Relaxed structures: MgBe2N2

One point defect at a time was put into MgBe2N2: N vacancy; Mg vacancy. The perfect cell has 45 atoms. Its lattice was held, and the atoms relaxed.

MgBe2N2 (P-3m1), relaxed in r2SCAN:
{"group": "P-3m1", "cell": {"a": 2.939, "c": 5.06}, "sites": [["Be", "2d", "1/3", "2/3", 0.3721], ["Mg", "1a", 0, 0, 0], ["N", "2d", "1/3", "2/3", 0.7226]]}

A neutral N vacancy in MgBe2N2 (P-3m1), 45-atom cell, spin-polarized, relaxed in r2SCAN:
{"group": "R3m", "cell": {"a": 8.818, "c": 15.179}, "sites": [["Be", "3a", 0, 0, 0.3205], ["Be", "3a", 0, 0, 0.6547], ["Be", "3a", 0, 0, 0.9912], ["Be", "9b", 0.1082, 0.5541, 0.5724], ["Be", "9b", 0.1093, 0.5547, 0.2345], ["Be", "9b", 0.1105, 0.221, 0.2353], ["Be", "18c", 0.0004, 0.3346, 0.3203], ["Mg", "9b", 0.2195, 0.1098, 0.7756], ["Mg", "9b", 0.2212, 0.4425, 0.7781], ["Mg", "9b", 0.2217, 0.1108, 0.4445], ["N", "3a", 0, 0, 0.2037], ["N", "3a", 0, 0, 0.5358], ["N", "9b", 0.1077, 0.5538, 0.349], ["N", "9b", 0.1095, 0.5548, 0.6866], ["N", "9b", 0.1106, 0.5553, 0.018], ["N", "18c", 0.0004, 0.3312, 0.87]]}

A neutral N vacancy in MgBe2N2 (P-3m1), 45-atom cell, spin-polarized, relaxed in PBEsol:
{"group": "R3m", "cell": {"a": 8.815, "c": 15.197}, "sites": [["Be", "3a", 0, 0, 0.3205], ["Be", "3a", 0, 0, 0.6544], ["Be", "3a", 0, 0, 0.9915], ["Be", "9b", 0.1084, 0.5542, 0.5721], ["Be", "9b", 0.1094, 0.5547, 0.2344], ["Be", "9b", 0.1105, 0.2211, 0.2352], ["Be", "18c", 0.0003, 0.3345, 0.3204], ["Mg", "9b", 0.2201, 0.1101, 0.7757], ["Mg", "9b", 0.2213, 0.4426, 0.7781], ["Mg", "9b", 0.2217, 0.1108, 0.4445], ["N", "3a", 0, 0, 0.2037], ["N", "3a", 0, 0, 0.536], ["N", "9b", 0.1082, 0.5541, 0.3494], ["N", "9b", 0.1099, 0.5549, 0.6863], ["N", "9b", 0.1107, 0.5554, 0.0179], ["N", "18c", 0.0002, 0.3312, 0.87]]}

A neutral Mg vacancy in MgBe2N2 (P-3m1), 45-atom cell, spin-polarized, relaxed in r2SCAN:
{"group": "R-3m", "cell": {"a": 8.818, "c": 15.179}, "sites": [["Be", "18h", 0.107, 0.214, 0.8773], ["Be", "18h", 0.1078, 0.5539, 0.8768], ["Be", "18h", 0.1108, 0.2217, 0.5419], ["Mg", "6c", 0, 0, 0.3329], ["Mg", "18f", 0, 0.3244, 0], ["N", "18h", 0.1053, 0.5526, 0.7637], ["N", "18h", 0.1097, 0.5548, 0.4246], ["N", "18h", 0.11, 0.2199, 0.425]]}

A neutral Mg vacancy in MgBe2N2 (P-3m1), 45-atom cell, spin-polarized, relaxed in PBEsol:
{"group": "R-3m", "cell": {"a": 8.815, "c": 15.197}, "sites": [["Be", "18h", 0.1071, 0.2142, 0.8774], ["Be", "18h", 0.1079, 0.554, 0.8769], ["Be", "18h", 0.1108, 0.2216, 0.542], ["Mg", "6c", 0, 0, 0.3329], ["Mg", "18f", 0, 0.3244, 0], ["N", "18h", 0.1055, 0.5527, 0.7635], ["N", "18h", 0.1097, 0.5549, 0.4248], ["N", "18h", 0.11, 0.22, 0.425]]}
